Relaxed structures: LaRhNP

Films of LaRhNP with (100) faces were cut to different thicknesses. Each has the bulk's composition, and bare surfaces. Indices refer to the conventional cell of the ordered crystal (P4/nmm). The in-plane lattice was held at the bulk's, and all atoms relaxed.

LaRhNP (P4/nmm), relaxed in PBEsol (GPAW):
{"group": "P4/nmm", "origin": 2, "cell": {"a": 3.892, "c": 8.206}, "sites": [["La", "2c", 0.25, 0.25, 0.6628], ["N", "2c", 0.25, 0.25, 0.3656], ["P", "2c", 0.25, 0.25, 0.1597], ["Rh", "2a", 0.25, 0.75, 0]]}

The (100) surface of LaRhNP (P4/nmm), 3.9 Å film, relaxed in r2SCAN (VASP):
8
Lattice="3.9196 0 0 0 8.2165 0 0 0 14.9461" pbc="T T F"
P 1.96 6.861 6.435
Rh 0 7.892 6.633
La 1.96 2.751 6.662
N 1.96 5.209 6.964
N 0 3.007 7.982
Rh 1.96 0.325 8.313
La 0 5.465 8.284
P 0 1.356 8.511

The (100) surface of LaRhNP (P4/nmm), 3.9 Å film, relaxed in PBEsol (GPAW):
8
Lattice="3.8921 0 0 0 8.2059 0 0 0 14.9461" pbc="T T F"
P 1.946 6.859 6.426
Rh 0 7.915 6.618
La 1.946 2.745 6.687
N 1.946 5.186 6.932
N 0 3.02 8.014
Rh 1.946 0.291 8.329
La 0 5.461 8.259
P 0 1.347 8.52

The (100) surface of LaRhNP (P4/nmm), 5.8 Å film, relaxed in r2SCAN (VASP):
12
Lattice="3.9196 0 0 0 8.2165 0 0 0 16.8923" pbc="T T F"
P 1.96 6.872 6.388
La 1.96 2.918 6.645
Rh 0 8.03 6.578
N 1.96 5.228 6.706
Rh 1.96 0.13 8.446
P 0 1.237 8.446
N 0 2.967 8.446
La 0 5.539 8.446
La 1.96 2.918 10.247
N 1.96 5.228 10.187
Rh 0 8.03 10.315
P 1.96 6.872 10.504

The (100) surface of LaRhNP (P4/nmm), 5.8 Å film, relaxed in PBEsol (GPAW):
12
Lattice="3.8921 0 0 0 8.2059 0 0 0 16.8923" pbc="T T F"
P 1.946 6.862 6.403
Rh 0 8.037 6.571
La 1.946 2.909 6.674
N 1.946 5.207 6.717
Rh 1.946 0.107 8.446
P 0 1.244 8.446
N 0 2.986 8.446
La 0 5.531 8.446
La 1.946 2.909 10.219
N 1.946 5.207 10.175
Rh 0 8.037 10.321
P 1.946 6.862 10.49

The (100) surface of LaRhNP (P4/nmm), 7.8 Å film, relaxed in r2SCAN (VASP):
16
Lattice="3.9196 0 0 0 8.2165 0 0 0 18.8384" pbc="T T F"
P 1.96 6.815 6.392
La 1.96 2.839 6.643
Rh 0 7.961 6.563
N 1.96 5.164 6.746
N 0 2.928 8.27
Rh 1.96 0.033 8.44
P 0 1.218 8.39
La 0 5.495 8.406
La 1.96 2.721 10.432
P 1.96 6.999 10.449
Rh 0 8.184 10.399
N 1.96 5.289 10.568
N 0 3.052 12.093
La 0 5.378 12.195
Rh 1.96 0.256 12.276
P 0 1.401 12.447

The (100) surface of LaRhNP (P4/nmm), 7.8 Å film, relaxed in PBEsol (GPAW):
16
Lattice="3.8921 0 0 0 8.2059 0 0 0 18.8384" pbc="T T F"
P 1.946 6.804 6.409
Rh 0 7.972 6.563
La 1.946 2.841 6.682
N 1.946 5.146 6.76
N 0 2.949 8.304
Rh 1.946 0.016 8.443
P 0 1.228 8.398
La 0 5.481 8.431
La 1.946 2.725 10.408
P 1.946 6.978 10.441
Rh 0 8.19 10.396
N 1.946 5.257 10.534
N 0 3.06 12.078
La 0 5.365 12.156
Rh 1.946 0.234 12.276
P 0 1.402 12.429
